Computed properties of SrPtAl (P-62m)

SrPtAl was modelled from CaPtAl (P-62m) by replacing Ca by Sr.

Method
We optimised the atoms and lattice with plane-wave PBEsol in our DFT code, keeping the symmetry. For comparison we relaxed it with the hybrid HSE06 (our DFT code) and the machine-learned potential PET-OMAD-S.

Computing times, on virtual CPUs of a shared Intel Xeon server
Method | k-points | One run
PBEsol (our DFT code) | 6×6×8 | 50 s on 1 CPU
rSCAN (VASP) | 6×6×8 | not given
HSE12s (our DFT code) | 6×6×8 | 1.7 min on 8 CPUs
HSE06 (our DFT code) | 6×6×8 | 1.7 min on 8 CPUs
PET-OMAD-S | n/a | under 1 s on 1 CPU
One run is the wall time to compute the 9-atom cell from scratch, at fixed geometry with those k-points, plus any analysis of its bands, orbitals and charges, which differs between methods.

The resistivity is only the part that phonons cause in a perfect, ordered crystal, by the Boltzmann equation with harmonic phonons and no thermal expansion. In tests, half of 74 compounds measured 1.1 to 2 times r2SCAN's value, or 1.2 to 2.1 times PBEsol's, in part from their defects. A quarter measured more, carbides often several times as much, and a few about a third less than was computed. Spin-orbit coupling is left out, and can matter with Pt: in tests with Ta, W, Re, Ir and Pt, leaving it out put the resistivity 4 to 36% low. The mean over directions is the inverse of the mean conductivity, and is near a polycrystal's value. HSE06 tends to make a metal's bands too wide and its moments too large, so a GGA is often nearer to measurement.

Structure
data_SrPtAl
_symmetry_space_group_name_H-M 'P-62m'
_symmetry_Int_Tables_number 189
_cell_length_a 7.07
_cell_length_b 7.07
_cell_length_c 4.408
_cell_angle_alpha 90
_cell_angle_beta 90
_cell_angle_gamma 120
loop_
_atom_site_label
_atom_site_fract_x
_atom_site_fract_y
_atom_site_fract_z
Al1 0 0.2304 0.5
Sr1 0 0.5775 0
Pt1 0 0 0
Pt2 0.3333 0.6667 0.5

Stability
At 0 K, PBEsol finds no imaginary vibration in a supercell of 108 atoms.

Properties
Property | PBEsol | HSE06 | PET-OMAD-S
Formation energy (eV/atom) | −0.746 | −0.816 | −0.747
Volume per atom (Å³) | 21.20 | 21.87 | 21.09
Resistivity from phonons at 300 K (mean over directions), in μΩ cm | 49.6 | n/a | n/a
Bulk modulus (GPa) | 80 | 74 | 77

It has no band gap in PBEsol. It has none in HSE12s or HSE06 either.